Cd5PbS6 (Cm)

Cd5PbS6 was built from Cd5HgS6 (Cm; itself made from CdS by substitution) by replacing Hg by Pb.

Method
Structure relaxed by r2SCAN in the program VASP. Also run on that structure: the hybrid PBE0@PBE (GPAW). Relaxed separately: PBE (VASP).

Computing times, on virtual CPUs of a shared server
Method | k-points | One run
r2SCAN (VASP) | 4×4×4 | not given
r2SCAN (GPAW) | 4×4×4 | 3.6 min on 8 CPUs
PBE (VASP) | 4×4×4 | not given
GLLB-SC (GPAW) | 4×4×4 | 3.7 min on 2 CPUs
PBE0@PBE (GPAW) | 2×2×2 | 88 s on 4 CPUs
One run is the wall time to compute the 12-atom cell from scratch, at fixed geometry with those k-points, plus any analysis of its bands, orbitals and charges, which differs between methods.

Spin-orbit coupling is left out of the properties listed below, though the crystal holds Pb. The formation energy's elemental references include the S8 molecule.

Structure
The crystal is monoclinic (Cm). Its primitive cell in POSCAR format:
Cd5PbS6
1.0
3.623 -6.4144 -0.0173
3.623 6.4144 -0.0173
-2.448 0 6.9536
S Cd Pb
6 5 1
Direct
0.3863 0.3863 0.1285
0.5478 0.2203 0.6305
0.6802 0.0495 0.1381
0.8762 0.8762 0.5875
0.0495 0.6802 0.1381
0.2203 0.5478 0.6305
0.18 0.8346 0.5031
0.3319 0.6601 0.9995
0.503 0.503 0.497
0.6601 0.3319 0.9995
0.8346 0.18 0.5031
0.9802 0.9802 0.9946

Cd has 4 S at 2.52 to 2.59 Å; Pb has 4 S at 2.77 to 2.84 Å.

Stability
At 0 K, the machine-learned potential PET-OMat-S finds no imaginary vibration at the zone centre.

Properties
Property | r2SCAN | PBE0@PBE | PBE
Band gap (eV) | 1.41 | 2.46 | 1.03
Formation energy (eV/atom) | −0.717 | n/a | −0.572
Volume per atom (Å³) | 26.89 | n/a | 27.61
Harmonic-mean electron mass (m_e) | 0.313 | n/a | 0.303

In r2SCAN the gap is indirect; the valence edge is mainly S p; the conduction edge is mainly Cd s and S s.